Computed properties of CaPt2GaSi (P4/nmm)

The starting structure is a calculated one from the Open Quantum Materials Database.

Structure relaxed by r2SCAN in our DFT code. Also run on that structure: the hybrid HSE06 (our DFT code). Relaxed separately: PBEsol (our DFT code) and the machine-learned potential PET-MAD-S 1.6.

Computing times, on virtual CPUs of a shared Intel Xeon server
Method | k-points | One run
r2SCAN (our DFT code) | 8×8×3 | 53 s on 1 CPU
r2SCAN (VASP) | 8×8×3 | not given
PBEsol (our DFT code) | 8×8×3 | 31 s on 1 CPU
TM (VASP) | 8×8×3 | not given
r2SCAN+D3(BJ)-ATM (our DFT code) | 8×8×3 | 59 s on 1 CPU
HSE06 (our DFT code) | 8×8×3 | 94 s on 6 CPUs
HSE12s (our DFT code) | 8×8×3 | 1.7 min on 6 CPUs
PET-MAD-S 1.6 | n/a | under 1 s on 1 CPU
One run is the wall time to compute the 10-atom cell from scratch, at fixed geometry with those k-points, plus any analysis of its bands, orbitals and charges, which differs between methods.

HSE06 tends to make a metal's bands too wide and its moments too large, so a GGA is often nearer to measurement. The density of states is a broadened average over interpolated bands, and can be 20% or more from the value at the Fermi level itself.

Property | r2SCAN | HSE06 | PBEsol | PET-MAD-S 1.6
Formation energy (eV/atom) | −1.010 | n/a | −0.954 | −1.002
Volume per atom (Å³) | 17.95 | n/a | 17.67 | 18.17
Bulk modulus (GPa) | n/a | n/a | n/a | 106
Density of states at E_F (states/eV per atom) | 0.52 | 0.45 | 0.55 | n/a
Highest phonon at Γ (cm⁻¹) | n/a | n/a | 382 | 365

It has no band gap in r2SCAN. It has none in HSE06 or HSE12s either.

At 0 K, PBEsol finds almost no stiffness against one strain.

The crystal is tetragonal, P4/nmm (No. 129, origin choice 1), with a = 4.162 Å, c = 10.362 Å. Its sites are Si 2c (0, 1/2, 0.1266); Ca 2c (1/2, 0, 0.2493); Ga 2b (0, 0, 1/2); Pt 2a (0, 0, 0), 2c (0, 1/2, 0.3544).